Relaxed structures: KGaSi

In KGaSi, every Si atom was replaced by Ge or Sn. Each began in the structure of KGaSi, and the atoms and the lattice relaxed within its symmetry.

KGaSi (P63/mmc), relaxed in PBEsol (VASP):
{"group": "P6_3/mmc", "cell": {"a": 4.142, "c": 10.731}, "sites": [["Ga", "2c", "1/3", "2/3", 0.25], ["K", "2a", 0, 0, 0], ["Si", "2d", "1/3", "2/3", 0.75]]}

KGaSi (P63/mmc), relaxed in LDA (GPAW):
{"group": "P6_3/mmc", "cell": {"a": 4.129, "c": 10.433}, "sites": [["Ga", "2c", "1/3", "2/3", 0.25], ["K", "2a", 0, 0, 0], ["Si", "2d", "1/3", "2/3", 0.75]]}

KGaSi (P63/mmc), relaxed in BEEF-vdW (VASP):
{"group": "P6_3/mmc", "cell": {"a": 4.215, "c": 11.017}, "sites": [["Ga", "2c", "1/3", "2/3", 0.25], ["K", "2a", 0, 0, 0], ["Si", "2d", "1/3", "2/3", 0.75]]}

KGaSi (P63/mmc), relaxed in r2SCAN+D3(BJ) (GPAW):
{"group": "P6_3/mmc", "cell": {"a": 4.155, "c": 10.687}, "sites": [["Ga", "2c", "1/3", "2/3", 0.25], ["K", "2a", 0, 0, 0], ["Si", "2d", "1/3", "2/3", 0.75]]}

KGaSi (P63/mmc), relaxed in WC (SIESTA):
{"group": "P6_3/mmc", "cell": {"a": 4.168, "c": 10.678}, "sites": [["Ga", "2c", "1/3", "2/3", 0.25], ["K", "2a", 0, 0, 0], ["Si", "2d", "1/3", "2/3", 0.75]]}

KGaGe (P63/mmc), relaxed in PBEsol (VASP):
{"group": "P6_3/mmc", "cell": {"a": 4.211, "c": 10.741}, "sites": [["Ga", "2c", "1/3", "2/3", 0.25], ["Ge", "2d", "1/3", "2/3", 0.75], ["K", "2a", 0, 0, 0]]}

KGaGe (P63/mmc), relaxed in LDA (GPAW):
{"group": "P6_3/mmc", "cell": {"a": 4.179, "c": 10.442}, "sites": [["Ga", "2c", "1/3", "2/3", 0.25], ["Ge", "2d", "1/3", "2/3", 0.75], ["K", "2a", 0, 0, 0]]}

KGaGe (P63/mmc), relaxed in BEEF-vdW (VASP):
{"group": "P6_3/mmc", "cell": {"a": 4.347, "c": 11.084}, "sites": [["Ga", "2c", "1/3", "2/3", 0.25], ["Ge", "2d", "1/3", "2/3", 0.75], ["K", "2a", 0, 0, 0]]}

KGaGe (P63/mmc), relaxed in r2SCAN+D3(BJ) (GPAW):
{"group": "P6_3/mmc", "cell": {"a": 4.209, "c": 10.69}, "sites": [["Ga", "2c", "1/3", "2/3", 0.25], ["Ge", "2d", "1/3", "2/3", 0.75], ["K", "2a", 0, 0, 0]]}

KGaGe (P63/mmc), relaxed in WC (SIESTA):
{"group": "P6_3/mmc", "cell": {"a": 4.244, "c": 10.697}, "sites": [["Ga", "2c", "1/3", "2/3", 0.25], ["Ge", "2d", "1/3", "2/3", 0.75], ["K", "2a", 0, 0, 0]]}

KGaSn (P63/mmc), relaxed in PBEsol (VASP):
{"group": "P6_3/mmc", "cell": {"a": 4.532, "c": 10.94}, "sites": [["Ga", "2c", "1/3", "2/3", 0.25], ["K", "2a", 0, 0, 0], ["Sn", "2d", "1/3", "2/3", 0.75]]}

KGaSn (P63/mmc), relaxed in LDA (GPAW):
{"group": "P6_3/mmc", "cell": {"a": 4.459, "c": 10.616}, "sites": [["Ga", "2c", "1/3", "2/3", 0.25], ["K", "2a", 0, 0, 0], ["Sn", "2d", "1/3", "2/3", 0.75]]}

KGaSn (P63/mmc), relaxed in BEEF-vdW (VASP):
{"group": "P6_3/mmc", "cell": {"a": 4.675, "c": 11.268}, "sites": [["Ga", "2c", "1/3", "2/3", 0.25], ["K", "2a", 0, 0, 0], ["Sn", "2d", "1/3", "2/3", 0.75]]}

KGaSn (P63/mmc), relaxed in r2SCAN+D3(BJ) (GPAW):
{"group": "P6_3/mmc", "cell": {"a": 4.507, "c": 10.906}, "sites": [["Ga", "2c", "1/3", "2/3", 0.25], ["K", "2a", 0, 0, 0], ["Sn", "2d", "1/3", "2/3", 0.75]]}

KGaSn (P63/mmc), relaxed in HSE06 (VASP):
{"group": "P6_3/mmc", "cell": {"a": 4.547, "c": 11.255}, "sites": [["Ga", "2c", "1/3", "2/3", 0.25], ["K", "2a", 0, 0, 0], ["Sn", "2d", "1/3", "2/3", 0.75]]}

KGaSn (P63/mmc), relaxed in WC (SIESTA):
{"group": "P6_3/mmc", "cell": {"a": 4.575, "c": 10.89}, "sites": [["Ga", "2c", "1/3", "2/3", 0.25], ["K", "2a", 0, 0, 0], ["Sn", "2d", "1/3", "2/3", 0.75]]}

KGaGe (P63/mmc), held on the lattice of KGaSi, relaxed in r2SCAN (VASP):
{"group": "P6_3/mmc", "cell": {"a": 4.15, "c": 10.866}, "sites": [["Ga", "2c", "1/3", "2/3", 0.25], ["Ge", "2d", "1/3", "2/3", 0.75], ["K", "2a", 0, 0, 0]]}

KGaGe (P63/mmc), held on the lattice of KGaSi, relaxed in PBEsol (VASP):
{"group": "P6_3/mmc", "cell": {"a": 4.142, "c": 10.731}, "sites": [["Ga", "2c", "1/3", "2/3", 0.25], ["Ge", "2d", "1/3", "2/3", 0.75], ["K", "2a", 0, 0, 0]]}

KGaGe (P63/mmc), held on the lattice of KGaSi, relaxed in LDA (GPAW):
{"group": "P6_3/mmc", "cell": {"a": 4.129, "c": 10.433}, "sites": [["Ga", "2c", "1/3", "2/3", 0.25], ["Ge", "2d", "1/3", "2/3", 0.75], ["K", "2a", 0, 0, 0]]}

KGaGe (P63/mmc), held on the lattice of KGaSi, relaxed in BEEF-vdW (VASP):
{"group": "P6_3/mmc", "cell": {"a": 4.215, "c": 11.017}, "sites": [["Ga", "2c", "1/3", "2/3", 0.25], ["Ge", "2d", "1/3", "2/3", 0.75], ["K", "2a", 0, 0, 0]]}

KGaGe (P63/mmc), held on the lattice of KGaSi, relaxed in r2SCAN+D3(BJ) (GPAW):
{"group": "P6_3/mmc", "cell": {"a": 4.155, "c": 10.687}, "sites": [["Ga", "2c", "1/3", "2/3", 0.25], ["Ge", "2d", "1/3", "2/3", 0.75], ["K", "2a", 0, 0, 0]]}

KGaGe (P63/mmc), held on the lattice of KGaSi, relaxed in HSE06 (VASP):
{"group": "P6_3/mmc", "cell": {"a": 4.164, "c": 10.964}, "sites": [["Ga", "2c", "1/3", "2/3", 0.25], ["Ge", "2d", "1/3", "2/3", 0.75], ["K", "2a", 0, 0, 0]]}

KGaGe (P63/mmc), held on the lattice of KGaSi, relaxed in WC (SIESTA):
{"group": "P6_3/mmc", "cell": {"a": 4.168, "c": 10.678}, "sites": [["Ga", "2c", "1/3", "2/3", 0.25], ["Ge", "2d", "1/3", "2/3", 0.75], ["K", "2a", 0, 0, 0]]}
